Relaxed structures: Zn2STe

One point defect at a time was put into Zn2STe: S vacancy; Zn vacancy; Te vacancy. The perfect cell has 32 atoms. Its lattice was held, and the atoms relaxed.

A neutral S vacancy in Zn2STe (P-4m2), 32-atom cell, relaxed in PBE (GPAW):
{"group": "C2", "cell": {"a": 16.407, "b": 11.637, "c": 11.566, "beta": 134.83}, "sites": [["S", "2a", 0, 0.7503, 0], ["S", "2b", 0, 0.2456, 0.5], ["S", "2b", 0, 0.7554, 0.5], ["S", "4c", 0.239, 0.4886, 0.7442], ["S", "4c", 0.2491, 0.5091, 0.2482], ["Te", "4c", 0.0036, 0.5065, 0.7543], ["Te", "4c", 0.004, 0.9975, 0.7546], ["Te", "4c", 0.232, 0.2624, 0.001], ["Te", "4c", 0.2476, 0.2578, 0.4922], ["Zn", "4c", 0.0834, 0.378, 0.0137], ["Zn", "4c", 0.1118, 0.3732, 0.4997], ["Zn", "4c", 0.1256, 0.8829, 0.5233], ["Zn", "4c", 0.1262, 0.634, 0.7397], ["Zn", "4c", 0.1275, 0.6302, 0.2412], ["Zn", "4c", 0.1305, 0.8653, 0.0149], ["Zn", "4c", 0.1313, 0.131, 0.7458], ["Zn", "4c", 0.1652, 0.0836, 0.3031]]}

A neutral Zn vacancy in Zn2STe (P-4m2), 32-atom cell, spin-polarized, relaxed in PBE (GPAW):
{"group": "Fmm2", "cell": {"a": 16.457, "b": 16.457, "c": 11.566}, "sites": [["S", "8c", 0, 0.1224, 0.1234], ["S", "8c", 0, 0.1309, 0.623], ["S", "16e", 0.2494, 0.1243, 0.6257], ["Te", "8d", 0.1069, 0, 0.3824], ["Te", "8d", 0.129, 0, 0.8718], ["Te", "16e", 0.1249, 0.2489, 0.3751], ["Zn", "4a", 0, 0, 0.0115], ["Zn", "8b", 0.25, 0.25, 0.0167], ["Zn", "8c", 0, 0.2484, 0.0205], ["Zn", "8d", 0.2424, 0, 0.5143], ["Zn", "16e", 0.1205, 0.1271, 0.7306], ["Zn", "16e", 0.1248, 0.1208, 0.2359]]}

A neutral Te vacancy in Zn2STe (P-4m2), 32-atom cell, relaxed in PBE (GPAW):
{"group": "Fmm2", "cell": {"a": 16.457, "b": 16.457, "c": 11.566}, "sites": [["S", "16e", 0.1238, 0.1255, 0.2562], ["S", "16e", 0.1265, 0.1239, 0.7461], ["Te", "4a", 0, 0, 0.5008], ["Te", "8b", 0.25, 0.25, 0.4997], ["Te", "8c", 0, 0.2412, 0.0055], ["Te", "8d", 0.2283, 0, 0.0096], ["Zn", "8c", 0, 0.1301, 0.366], ["Zn", "8c", 0, 0.1407, 0.8329], ["Zn", "8d", 0.0762, 0, 0.1398], ["Zn", "8d", 0.1334, 0, 0.6298], ["Zn", "16e", 0.1282, 0.2455, 0.1439], ["Zn", "16e", 0.2479, 0.1207, 0.3652]]}
